Relaxed structures: GaAlO3

The amount of F in GaAlO3 was varied, by putting it in place of one O atom (site 2 of 2) in cells of 20 and 10 atoms. In each cell the atoms and the lattice relaxed.

F substituting for O (site 2 of 2) in GaAlO3 (R32), 8.33% F, relaxed in r2SCAN (VASP):
{"group": "C2", "cell": {"a": 8.617, "b": 4.947, "c": 9.334, "beta": 107.46}, "sites": [["Al", "4c", 0.0486, 0.2463, 0.6531], ["Al", "4c", 0.0613, 0.7386, 0.1627], ["F", "2a", 0, 0.0524, 0], ["Ga", "4c", 0.1971, 0.7407, 0.5877], ["Ga", "4c", 0.2157, 0.2693, 0.1007], ["O", "2b", 0, 0.5368, 0.5], ["O", "4c", 0.0814, 0.9115, 0.7511], ["O", "4c", 0.096, 0.4057, 0.2546], ["O", "4c", 0.141, 0.616, 0.0013], ["O", "4c", 0.1453, 0.0977, 0.502], ["O", "4c", 0.246, 0.4296, 0.7487]]}

F substituting for O (site 2 of 2) in GaAlO3 (R32), 8.33% F, relaxed in PBEsol (VASP):
{"group": "C2", "cell": {"a": 8.641, "b": 4.958, "c": 9.345, "beta": 107.41}, "sites": [["Al", "4c", 0.0487, 0.2468, 0.6539], ["Al", "4c", 0.0619, 0.7389, 0.1626], ["F", "2a", 0, 0.052, 0], ["Ga", "4c", 0.1965, 0.7413, 0.5859], ["Ga", "4c", 0.2168, 0.2687, 0.1022], ["O", "2b", 0, 0.5367, 0.5], ["O", "4c", 0.0813, 0.9113, 0.7514], ["O", "4c", 0.0968, 0.4049, 0.2539], ["O", "4c", 0.1415, 0.6138, 0.001], ["O", "4c", 0.1451, 0.0987, 0.5021], ["O", "4c", 0.2458, 0.4313, 0.7495]]}

F substituting for O (site 2 of 2) in GaAlO3 (R32), 16.7% F, spin-polarized, relaxed in r2SCAN (VASP):
10
Lattice="2.5108 4.3217 -0.174 -2.5688 4.3538 -0.0684 -0.0751 -3.019 4.5851" pbc="T T T"
O -1.722 2.976 -0.002
Al 0.062 2.972 0.654
Ga 0.106 -0.34 1.71
O 1.308 2.622 2.125
O -0.601 4.1 2.155
F -1.08 1.709 2.26
Ga -0.25 5.724 3.174
Al -0.12 2.845 3.53
O 0.718 -1.474 4.333
O 0.671 1.347 4.286

F substituting for O (site 2 of 2) in GaAlO3 (R32), 16.7% F, spin-polarized, relaxed in PBEsol (VASP) (doubtful):
10
Lattice="2.5273 4.327 -0.1565 -2.5579 4.3436 -0.0457 -0.0894 -2.9969 4.5643" pbc="T T T"
O -1.718 2.978 0.001
Al 0.058 2.957 0.673
Ga 0.069 -0.264 1.698
O 1.313 2.642 2.134
F -1.047 1.692 2.238
O -0.608 4.109 2.165
Ga -0.231 5.726 3.181
Al -0.111 2.863 3.551
O 0.71 -1.485 4.334
O 0.702 1.362 4.314
